Relaxed structures: Na7TaO6

In Na7TaO6, every Ta atom was replaced by Nb, Sb or Bi. Each began in the structure of Na7TaO6, and the atoms and the lattice relaxed within its symmetry.

Na7TaO6 (R3), relaxed in r2SCAN+D3(BJ)-ATM:
{"group": "R3", "cell": {"a": 6.369, "c": 15.25}, "sites": [["Na", "3a", 0, 0, 0.0004], ["Na", "9b", 0.0677, 0.3401, 0.881], ["Na", "9b", 0.0837, 0.6895, 0.0932], ["O", "9b", 0.0011, 0.74, 0.58], ["O", "9b", 0.038, 0.286, 0.7285], ["Ta", "3a", 0, 0, 0.6539]]}

Na7NbO6 (R3), relaxed in r2SCAN:
{"group": "R3", "cell": {"a": 6.4, "c": 15.316}, "sites": [["Na", "3a", 0, 0, 0.0012], ["Na", "9b", 0.0668, 0.34, 0.8813], ["Na", "9b", 0.0816, 0.6876, 0.0929], ["Nb", "3a", 0, 0, 0.6534], ["O", "9b", 0.0014, 0.7407, 0.5801], ["O", "9b", 0.0383, 0.2867, 0.7284]]}

Na7NbO6 (R3), relaxed in PBEsol:
{"group": "R3", "cell": {"a": 6.412, "c": 15.353}, "sites": [["Na", "3a", 0, 0, 0.0023], ["Na", "9b", 0.067, 0.34, 0.8814], ["Na", "9b", 0.0809, 0.6863, 0.0929], ["Nb", "3a", 0, 0, 0.6531], ["O", "9b", 0.0011, 0.7414, 0.5801], ["O", "9b", 0.0384, 0.2858, 0.728]]}

Na7NbO6 (R3), relaxed in r2SCAN+D3(BJ)-ATM:
{"group": "R3", "cell": {"a": 6.376, "c": 15.231}, "sites": [["Na", "3a", 0, 0, 0.0006], ["Na", "9b", 0.0671, 0.3406, 0.8813], ["Na", "9b", 0.0824, 0.6883, 0.0928], ["Nb", "3a", 0, 0, 0.6536], ["O", "9b", 0.0016, 0.7399, 0.5801], ["O", "9b", 0.0383, 0.2874, 0.7286]]}

Na7SbO6 (R3), relaxed in r2SCAN (doubtful: two programs disagree under PBEsol):
{"group": "R3", "cell": {"a": 6.415, "c": 15.231}, "sites": [["Na", "3a", 0, 0, 0.0006], ["Na", "9b", 0.0664, 0.3396, 0.8826], ["Na", "9b", 0.0831, 0.6881, 0.0918], ["O", "9b", 0.0374, 0.2858, 0.7286], ["O", "9b", 0.0721, 0.6683, 0.2464], ["Sb", "3a", 0, 0, 0.6542]]}

Na7SbO6 (R3), relaxed in PBEsol (doubtful: two programs disagree under PBEsol):
{"group": "R3", "cell": {"a": 6.442, "c": 15.297}, "sites": [["Na", "3a", 0, 0, 0.0016], ["Na", "9b", 0.0665, 0.3398, 0.8828], ["Na", "9b", 0.082, 0.6862, 0.0918], ["O", "9b", 0.0381, 0.2866, 0.7284], ["O", "9b", 0.0721, 0.6683, 0.2461], ["Sb", "3a", 0, 0, 0.6539]]}

Na7SbO6 (R3), relaxed in r2SCAN+D3(BJ)-ATM:
{"group": "R3", "cell": {"a": 6.389, "c": 15.142}, "sites": [["Na", "3a", 0, 0, 0], ["Na", "9b", 0.0668, 0.34, 0.8826], ["Na", "9b", 0.084, 0.6889, 0.0916], ["O", "9b", 0.0374, 0.2865, 0.7288], ["O", "9b", 0.0712, 0.6681, 0.2464], ["Sb", "3a", 0, 0, 0.6544]]}

Na7BiO6 (R3), relaxed in PBEsol:
{"group": "R3", "cell": {"a": 6.539, "c": 15.616}, "sites": [["Bi", "3a", 0, 0, 0.654], ["Na", "3a", 0, 0, 0.0008], ["Na", "9b", 0.0643, 0.3429, 0.8823], ["Na", "9b", 0.077, 0.6829, 0.0928], ["O", "9b", 0.0024, 0.7301, 0.577], ["O", "9b", 0.0345, 0.4077, 0.3972]]}

Na7BiO6 (R3), relaxed in r2SCAN+D3(BJ)-ATM:
{"group": "R3", "cell": {"a": 6.492, "c": 15.451}, "sites": [["Bi", "3a", 0, 0, 0.6545], ["Na", "3a", 0, 0, 0.9992], ["Na", "9b", 0.0644, 0.3434, 0.8822], ["Na", "9b", 0.0782, 0.6852, 0.0925], ["O", "9b", 0.0027, 0.7291, 0.5773], ["O", "9b", 0.0341, 0.4066, 0.3976]]}
